TiWO2 (P-6)

The starting structure is that of TaN (P-62m), with N replaced by O and Ta replaced by equal parts of Ti and W in one ordered arrangement.

VASP relaxed the cell in PBE, with PBE PAW potentials (O, Ti_sv, W_sv), a 520 eV cutoff, Gaussian smearing of 0.1 eV. A copy was also relaxed with the machine-learned potential PET-OMat-S.

Computing times, on virtual CPUs of a shared server
Method | k-points | One run
PBE (VASP) | 8×8×5 | 4 min on 2 CPUs
r2SCAN+rVV10 (VASP) | 8×8×5 | 5.4 min on 4 CPUs
PET-OMat-S | n/a | under 1 s on 1 CPU
One run is the wall time to compute the 12-atom cell from scratch, at fixed geometry with those k-points, plus any analysis of its bands, orbitals and charges, which differs between methods.

A machine-learned potential finds that this structure, once disturbed, distorts and gains at least 137 meV per atom. The density of states is a broadened average over interpolated bands, and can be 20% or more from the value at the Fermi level itself.

Method | Formation energy (eV/atom) | Volume per atom (Å³) | Density of states within 0.4 eV of E_F (states/eV per atom)
PBE | −1.372 | 11.11 | 0.67
PET-OMat-S | n/a | 11.70 | n/a

It has no band gap in PBE, and the states at the Fermi level are mainly W d and Ti d.

At 0 K, PET-OMat-S finds it unstable, with imaginary vibration at the zone centre (down to 154i cm⁻¹).

The crystal is hexagonal (P-6). Its primitive cell in extended XYZ format, in Å:
12
Lattice="4.8288 0 0 -2.4144 4.1819 0 0 0 6.6022" pbc="T T T"
O -0.472 4.159 5.022
O 1.424 2.511 5.022
O -0.952 1.693 5.022
O -0.472 4.159 1.58
O 1.424 2.511 1.58
O -0.952 1.693 1.58
Ti 0 0 4.855
Ti 2.414 1.394 0
Ti 0 0 1.747
W 0 2.788 0
W 0 2.788 3.301
W 2.414 1.394 3.301